Relaxed structures: Mg2Ni2Si3

Hydrostatic pressure was applied to Mg2Ni2Si3. The atoms and the lattice relaxed at each pressure.

Mg2Ni2Si3 (C2/m), relaxed in PBEsol (VASP):
{"group": "C2/m", "cell": {"a": 9.177, "b": 3.766, "c": 6.301, "beta": 116.82}, "sites": [["Mg", "4i", 0.1551, 0.5, 0.7952], ["Ni", "4i", 0.128, 0.5, 0.2181], ["Si", "2a", 0, 0, 0], ["Si", "4i", 0.1226, 0, 0.4503]]}

Mg2Ni2Si3 (C2/m), relaxed in GAM (VASP):
{"group": "C2/m", "cell": {"a": 8.886, "b": 3.79, "c": 6.058, "beta": 114.6}, "sites": [["Mg", "4i", 0.1537, 0.5, 0.784], ["Ni", "4i", 0.1295, 0.5, 0.2137], ["Si", "2a", 0, 0, 0], ["Si", "4i", 0.1227, 0, 0.4475]]}

Mg2Ni2Si3 (C2/m), at 2 GPa, relaxed in r2SCAN (VASP):
{"group": "C2/m", "cell": {"a": 9.118, "b": 3.754, "c": 6.247, "beta": 116.66}, "sites": [["Mg", "4i", 0.1551, 0.5, 0.7954], ["Ni", "4i", 0.1283, 0.5, 0.2188], ["Si", "2a", 0, 0, 0], ["Si", "4i", 0.122, 0, 0.45]]}

Mg2Ni2Si3 (C2/m), at 2 GPa, relaxed in PBEsol (VASP):
{"group": "C2/m", "cell": {"a": 9.113, "b": 3.75, "c": 6.258, "beta": 116.63}, "sites": [["Mg", "4i", 0.1553, 0.5, 0.7954], ["Ni", "4i", 0.1283, 0.5, 0.218], ["Si", "2a", 0, 0, 0], ["Si", "4i", 0.1222, 0, 0.4504]]}

Mg2Ni2Si3 (C2/m), at 2 GPa, relaxed in GAM (VASP):
{"group": "C2/m", "cell": {"a": 8.83, "b": 3.774, "c": 6.028, "beta": 114.46}, "sites": [["Mg", "4i", 0.1533, 0.5, 0.7836], ["Ni", "4i", 0.13, 0.5, 0.2132], ["Si", "2a", 0, 0, 0], ["Si", "4i", 0.1226, 0, 0.4474]]}

Mg2Ni2Si3 (C2/m), at 4 GPa, relaxed in r2SCAN (VASP):
{"group": "C2/m", "cell": {"a": 9.059, "b": 3.739, "c": 6.209, "beta": 116.5}, "sites": [["Mg", "4i", 0.1553, 0.5, 0.7956], ["Ni", "4i", 0.1286, 0.5, 0.2187], ["Si", "2a", 0, 0, 0], ["Si", "4i", 0.1217, 0, 0.4501]]}

Mg2Ni2Si3 (C2/m), at 4 GPa, relaxed in PBEsol (VASP):
{"group": "C2/m", "cell": {"a": 9.054, "b": 3.736, "c": 6.217, "beta": 116.46}, "sites": [["Mg", "4i", 0.1555, 0.5, 0.7956], ["Ni", "4i", 0.1285, 0.5, 0.2179], ["Si", "2a", 0, 0, 0], ["Si", "4i", 0.1218, 0, 0.4505]]}

Mg2Ni2Si3 (C2/m), at 4 GPa, relaxed in GAM (VASP):
{"group": "C2/m", "cell": {"a": 8.779, "b": 3.758, "c": 6.0, "beta": 114.33}, "sites": [["Mg", "4i", 0.1529, 0.5, 0.7833], ["Ni", "4i", 0.1304, 0.5, 0.2128], ["Si", "2a", 0, 0, 0], ["Si", "4i", 0.1225, 0, 0.4473]]}

Mg2Ni2Si3 (C2/m), at 8 GPa, relaxed in r2SCAN (VASP):
{"group": "C2/m", "cell": {"a": 8.955, "b": 3.713, "c": 6.141, "beta": 116.22}, "sites": [["Mg", "4i", 0.1555, 0.5, 0.7956], ["Ni", "4i", 0.1289, 0.5, 0.2184], ["Si", "2a", 0, 0, 0], ["Si", "4i", 0.1213, 0, 0.4501]]}

Mg2Ni2Si3 (C2/m), at 8 GPa, relaxed in PBEsol (VASP):
{"group": "C2/m", "cell": {"a": 8.95, "b": 3.709, "c": 6.147, "beta": 116.16}, "sites": [["Mg", "4i", 0.1558, 0.5, 0.7958], ["Ni", "4i", 0.1289, 0.5, 0.2177], ["Si", "2a", 0, 0, 0], ["Si", "4i", 0.1213, 0, 0.4506]]}

Mg2Ni2Si3 (C2/m), at 8 GPa, relaxed in GAM (VASP):
{"group": "C2/m", "cell": {"a": 8.687, "b": 3.73, "c": 5.949, "beta": 114.09}, "sites": [["Mg", "4i", 0.1524, 0.5, 0.783], ["Ni", "4i", 0.1311, 0.5, 0.2123], ["Si", "2a", 0, 0, 0], ["Si", "4i", 0.1224, 0, 0.4474]]}
